Computed properties of Ti4Cu3Ni3 (Cmmm)

Ti4Cu3Ni3 was built from Ti2Cu3 (I4/mmm) by making a 1 + 1 superlattice of Cu and Ni (110) planes.

PBEsol: plane-wave DFT (our DFT code), gave the structure
HSE06: hybrid DFT (our DFT code), relaxed for itself
MACE-MPA-0: machine-learned potential, relaxed for itself
r2SCAN: meta-GGA DFT (VASP), at the PBEsol geometry

Computing times, on virtual CPUs of a shared Intel Xeon server
Method | k-points | One run
PBEsol (our DFT code) | 7×7×7 | 72 s on 6 CPUs
r2SCAN (VASP) | 7×7×7 | not given
HSEsol (our DFT code) | 7×7×7 | 4.4 min on 16 CPUs
HSE06 (our DFT code) | 7×7×7 | 4.5 min on 16 CPUs
MACE-MPA-0 | n/a | under 1 s on 1 CPU
PBEsol+DMFT (w2dynamics) | 8×8×8 | not given
One run is the wall time to compute the 10-atom cell from scratch, at fixed geometry with those k-points, plus any analysis of its bands, orbitals and charges, which differs between methods. DMFT's k-points and times are for primitive cells, which can have fewer atoms, and one run covers its bands and all the iterations of its loop.

A machine-learned potential finds that this structure, once disturbed, distorts and gains at least 6 meV per atom. HSE06 tends to make a metal's bands too wide and its moments too large, so a GGA is often nearer to measurement. The density of states is a broadened average over interpolated bands, and can be 20% or more from the value at the Fermi level itself. The spins were started parallel, and another order may lie lower.

The crystal is orthorhombic, Cmmm (No. 65), with a = 4.364 Å, b = 13.591 Å, c = 4.352 Å. Its sites are Ti 4i (0, 0.3906, 0), 4j (0, 0.1052, 1/2); Ni 2a (0, 0, 0), 4i (0, 0.1970, 0); Cu 2c (0, 1/2, 1/2), 4j (0, 0.2939, 1/2).

Property | Method and value
Formation energy (eV/atom) | PBEsol gives −0.264, HSE06 gives −0.242, MACE-MPA-0 gives −0.231
Spin moment per atom (μB) | PBEsol gives 0.07, HSE06 gives 0.10, r2SCAN gives 0.10
Volume per atom (Å³) | PBEsol gives 12.91, HSE06 gives 13.22, MACE-MPA-0 gives 13.49
Bulk modulus (GPa) | MACE-MPA-0 gives 134
Density of states within 0.4 eV of E_F (states/eV per atom) | PBEsol gives 0.89, HSE06 gives 0.35, r2SCAN gives 0.69

It has no band gap in PBEsol. It has none in HSEsol or HSE06 either. Dynamical mean-field theory (PBEsol+DMFT in w2dynamics; U = 8.5 eV and J = 0.93 eV on Ni d; U = 3.7 eV and J = 0.57 eV on Ti d) describes the paramagnet at 600 K. Such results depend on U and J. The paramagnet is a Fermi liquid. It has a mass enhancement of 1.3 and no large unscreened d moment.

At 0 K, MACE-MPA-0 finds it unstable, with imaginary vibration at the zone centre (down to 69i cm⁻¹).